Relaxed structures: La3AlO

One point defect at a time was put into La3AlO: La vacancy; H interstitial. The perfect cell has 40 atoms. Its lattice was held, and the atoms relaxed.

La3AlO (Pm-3m), relaxed in r2SCAN+SOC:
{"group": "Pm-3m", "cell": {"a": 5.038}, "sites": [["Al", "1a", 0, 0, 0], ["La", "3c", 0, 0.5, 0.5], ["O", "1b", 0.5, 0.5, 0.5]]}

A neutral La vacancy in La3AlO (Pm-3m), 40-atom cell, relaxed in r2SCAN:
{"group": "P4/mmm", "cell": {"a": 10.078, "c": 10.078}, "sites": [["Al", "4j", 0.2578, 0.2578, 0], ["Al", "4k", 0.2473, 0.2473, 0.5], ["La", "1b", 0, 0, 0.5], ["La", "1c", 0.5, 0.5, 0], ["La", "1d", 0.5, 0.5, 0.5], ["La", "2e", 0, 0.5, 0.5], ["La", "2f", 0, 0.5, 0], ["La", "8s", 0, 0.2442, 0.2368], ["La", "8t", 0.2484, 0.5, 0.2505], ["O", "2g", 0, 0, 0.2499], ["O", "2h", 0.5, 0.5, 0.2499], ["O", "4i", 0, 0.5, 0.2504]]}

A neutral La vacancy in La3AlO (Pm-3m), 40-atom cell, relaxed in PBEsol:
{"group": "P4/mmm", "cell": {"a": 9.939, "c": 9.939}, "sites": [["Al", "4j", 0.2578, 0.2578, 0], ["Al", "4k", 0.2465, 0.2465, 0.5], ["La", "1b", 0, 0, 0.5], ["La", "1c", 0.5, 0.5, 0], ["La", "1d", 0.5, 0.5, 0.5], ["La", "2e", 0, 0.5, 0.5], ["La", "2f", 0, 0.5, 0], ["La", "8s", 0, 0.2444, 0.2376], ["La", "8t", 0.2488, 0.5, 0.2512], ["O", "2g", 0, 0, 0.2476], ["O", "2h", 0.5, 0.5, 0.2498], ["O", "4i", 0, 0.5, 0.2502]]}

A neutral La vacancy in La3AlO (Pm-3m), 40-atom cell, relaxed in r2SCAN+SOC:
{"group": "P4/mmm", "cell": {"a": 10.077, "c": 10.077}, "sites": [["Al", "4j", 0.2578, 0.2578, 0], ["Al", "4k", 0.2473, 0.2473, 0.5], ["La", "1b", 0, 0, 0.5], ["La", "1c", 0.5, 0.5, 0], ["La", "1d", 0.5, 0.5, 0.5], ["La", "2e", 0, 0.5, 0.5], ["La", "2f", 0, 0.5, 0], ["La", "8s", 0, 0.2442, 0.2368], ["La", "8t", 0.2483, 0.5, 0.2504], ["O", "2g", 0, 0, 0.2498], ["O", "2h", 0.5, 0.5, 0.2499], ["O", "4i", 0, 0.5, 0.2504]]}

A neutral H interstitial in La3AlO (Pm-3m), 40-atom cell, relaxed in r2SCAN:
{"group": "P4/mmm", "cell": {"a": 10.078, "c": 10.078}, "sites": [["Al", "2g", 0, 0, 0.2495], ["Al", "2h", 0.5, 0.5, 0.2607], ["Al", "4i", 0, 0.5, 0.2492], ["H", "1c", 0.5, 0.5, 0], ["La", "4l", 0, 0.2502, 0], ["La", "4m", 0, 0.2497, 0.5], ["La", "4n", 0.2545, 0.5, 0], ["La", "4o", 0.249, 0.5, 0.5], ["La", "8r", 0.2496, 0.2496, 0.2502], ["O", "4j", 0.2495, 0.2495, 0], ["O", "4k", 0.2498, 0.2498, 0.5]]}

A neutral H interstitial in La3AlO (Pm-3m), 40-atom cell, relaxed in PBEsol:
{"group": "P4/mmm", "cell": {"a": 9.939, "c": 9.939}, "sites": [["Al", "2g", 0, 0, 0.2504], ["Al", "2h", 0.5, 0.5, 0.2579], ["Al", "4i", 0, 0.5, 0.2491], ["H", "1c", 0.5, 0.5, 0], ["La", "4l", 0, 0.2493, 0], ["La", "4m", 0, 0.2498, 0.5], ["La", "4n", 0.2528, 0.5, 0], ["La", "4o", 0.2492, 0.5, 0.5], ["La", "8r", 0.2495, 0.2495, 0.2502], ["O", "4j", 0.2495, 0.2495, 0], ["O", "4k", 0.2499, 0.2499, 0.5]]}

A neutral H interstitial in La3AlO (Pm-3m), 40-atom cell, relaxed in r2SCAN+SOC:
{"group": "P4/mmm", "cell": {"a": 10.077, "c": 10.077}, "sites": [["Al", "2g", 0, 0, 0.2495], ["Al", "2h", 0.5, 0.5, 0.2608], ["Al", "4i", 0, 0.5, 0.2493], ["H", "1c", 0.5, 0.5, 0], ["La", "4l", 0, 0.2502, 0], ["La", "4m", 0, 0.2497, 0.5], ["La", "4n", 0.2545, 0.5, 0], ["La", "4o", 0.2489, 0.5, 0.5], ["La", "8r", 0.2497, 0.2497, 0.2502], ["O", "4j", 0.2495, 0.2495, 0], ["O", "4k", 0.2498, 0.2498, 0.5]]}
